Relaxed structures: Li6AsBi

In Li6AsBi, a fraction x of the Bi atoms was replaced by P. Every composition used one cell of 16 atoms with 2 of these sites, and the atoms and the lattice relaxed.

Li6AsBi (Amm2), relaxed in PBEsol (Quantum ESPRESSO):
{"group": "Amm2", "cell": {"a": 8.091, "b": 4.554, "c": 7.877}, "sites": [["As", "2b", 0.5, 0, 0.3336], ["Bi", "2a", 0, 0, 0.6665], ["Li", "2a", 0, 0, 0.0002], ["Li", "2b", 0.5, 0, 0], ["Li", "4c", 0.1757, 0, 0.3333], ["Li", "4c", 0.3448, 0, 0.6666]]}

Li6AsBi (Amm2), relaxed in LDA (GPAW):
{"group": "Amm2", "cell": {"a": 7.985, "b": 4.497, "c": 7.779}, "sites": [["As", "2b", 0.5, 0, 0.3335], ["Bi", "2a", 0, 0, 0.6666], ["Li", "2a", 0, 0, 0.0002], ["Li", "2b", 0.5, 0, 0], ["Li", "4c", 0.175, 0, 0.3333], ["Li", "4c", 0.345, 0, 0.6665]]}

Li6AsBi (Amm2), relaxed in vdW-DF (SIESTA):
{"group": "Amm2", "cell": {"a": 8.285, "b": 4.666, "c": 8.072}, "sites": [["As", "2b", 0.5, 0, 0.3335], ["Bi", "2a", 0, 0, 0.6665], ["Li", "2a", 0, 0, 0.0001], ["Li", "2b", 0.5, 0, 0.9999], ["Li", "4c", 0.1759, 0, 0.3333], ["Li", "4c", 0.3439, 0, 0.6666]]}

Li12As2BiP (Imm2), relaxed in LDA (GPAW):
{"group": "Imm2", "cell": {"a": 4.355, "b": 15.515, "c": 7.557}, "sites": [["As", "4d", 0, 0.2523, 0.6681], ["Bi", "2b", 0, 0.5, 0.3306], ["Li", "2a", 0, 0, 0.0221], ["Li", "2b", 0, 0.5, 0.9815], ["Li", "4d", 0, 0.0854, 0.6562], ["Li", "4d", 0, 0.1624, 0.3279], ["Li", "4d", 0, 0.251, 0.001], ["Li", "4d", 0, 0.3242, 0.3378], ["Li", "4d", 0, 0.4166, 0.6731], ["P", "2a", 0, 0, 0.3375]]}

Li12As2BiP (Imm2), relaxed in vdW-DF (SIESTA):
{"group": "Imm2", "cell": {"a": 4.511, "b": 16.058, "c": 7.819}, "sites": [["As", "4d", 0, 0.2522, 0.3331], ["Bi", "2b", 0, 0.5, 0.6679], ["Li", "2a", 0, 0, 0.9757], ["Li", "2b", 0, 0.5, 0.018], ["Li", "4d", 0, 0.0856, 0.3413], ["Li", "4d", 0, 0.1615, 0.6698], ["Li", "4d", 0, 0.2477, 0.0002], ["Li", "4d", 0, 0.3238, 0.6669], ["Li", "4d", 0, 0.4156, 0.3274], ["P", "2a", 0, 0, 0.6612]]}

Li6AsP (Amm2), relaxed in PBEsol (Quantum ESPRESSO):
{"group": "Amm2", "cell": {"a": 7.618, "b": 4.268, "c": 7.387}, "sites": [["As", "2b", 0.5, 0, 0.3334], ["Li", "2a", 0, 0, 0], ["Li", "2b", 0.5, 0, 0.9999], ["Li", "4c", 0.1624, 0, 0.3334], ["Li", "4c", 0.3309, 0, 0.6667], ["P", "2a", 0, 0, 0.6665]]}

Li6AsP (Amm2), relaxed in LDA (GPAW):
{"group": "Amm2", "cell": {"a": 7.535, "b": 4.224, "c": 7.311}, "sites": [["As", "2b", 0.5, 0, 0.3335], ["Li", "2a", 0, 0, 0], ["Li", "2b", 0.5, 0, 0], ["Li", "4c", 0.1622, 0, 0.3333], ["Li", "4c", 0.3314, 0, 0.6667], ["P", "2a", 0, 0, 0.6665]]}

Li6AsP (Amm2), relaxed in vdW-DF (SIESTA):
{"group": "Amm2", "cell": {"a": 7.787, "b": 4.366, "c": 7.559}, "sites": [["As", "2b", 0.5, 0, "1/3"], ["Li", "2a", 0, 0, 0.0001], ["Li", "2b", 0.5, 0, 0.9998], ["Li", "4c", 0.1631, 0, 0.3334], ["Li", "4c", 0.33, 0, 0.6666], ["P", "2a", 0, 0, 0.6666]]}
